Trigonal Sc2CI2 from first principles

This crystal was modelled from Y2CI2 (P-3m1) by replacing Y by Sc, then relaxing it anew from a structure of space group C2/m.

HSE06+D3: hybrid DFT (VASP), gave the structure
r2SCAN+D3(BJ): meta-GGA DFT (VASP), relaxed for itself
RPA@r2SCAN: random-phase approximation (VASP), at the HSE06+D3 geometry

Computing times, on virtual CPUs of a shared Intel Xeon server
Method | k-points | One run
HSE06+D3 (VASP) | 6×6×2 | not given
r2SCAN+D3(BJ) (VASP) | 8×8×2 | not given
r2SCAN (Quantum ESPRESSO) | 8×8×2 | 11 min on 6 CPUs
SCAN+rVV10 (VASP) | 8×8×2 | not given
HSEsol (VASP) | 6×6×2 | not given
RPA@r2SCAN (VASP) | n/a | not given
One run is the wall time to compute the 5-atom cell from scratch, at fixed geometry with those k-points, plus any analysis of its bands, orbitals and charges, which differs between methods. Semilocal runs correct the energies, forces and stresses of HSE06+D3 (VASP) and HSEsol (VASP) for a coarse k-mesh, and a single run's time leaves them out. The RPA's time for a cell covers about twenty starts of its program, on the primitive cell and several k-meshes, which count as one run.

The cell relaxed into a higher symmetry, space group 166. The cell's proportions changed by 22% as it relaxed. Spin-orbit coupling is left out of the properties listed below, though the crystal holds I. The formation energy's elemental references include diamond-cubic C and the I2 molecule. The RPA's numerical error is about 5 meV per atom in a crystal with a clear gap and 15 in one without, or at times three times that, so it doesn't resolve smaller differences. HSE06+D3 (VASP): In tests on layered crystals, this functional mostly had a layer's own lattice within 1%, but put the layers 2 to 3% too far apart. The HSE06+D3 k-mesh is coarse, which can put its gap about 0.05 eV off.

Trigonal, R-3m (No. 166, hexagonal axes), with a = 3.632 Å, c = 30.636 Å
C 3a (0, 0, 0)
Sc 6c (0, 0, 0.3718)
I 6c (0, 0, 0.2283)

Property | Method and value
Band gap (eV) | HSE06+D3 gives 0.71, r2SCAN+D3(BJ) gives 0.33
Formation energy (eV/atom) | r2SCAN+D3(BJ) gives −1.277, RPA@r2SCAN gives −1.202
Volume per atom (Å³) | HSE06+D3 gives 23.33, r2SCAN+D3(BJ) gives 23.17
Harmonic-mean electron mass (m_e) | r2SCAN+D3(BJ) gives 0.561
Harmonic-mean hole mass (m_e) | r2SCAN+D3(BJ) gives 0.35

In HSE06+D3 the valence edge is mainly I p; the conduction edge is mainly Sc d. All-electron LDA (VWN) in the program FLEUR disagrees on the band gap, giving 0.00 eV. Local-orbital LDA in the program SIESTA disagrees on the band gap, giving 0.00 eV.

At 0 K, rev-vdW-DF2 in the program VASP finds no imaginary vibration at the zone centre. In RPA@r2SCAN (VASP), at the HSE06+D3 geometry, another structure, of space group P-3m1, lies 5 meV/atom higher.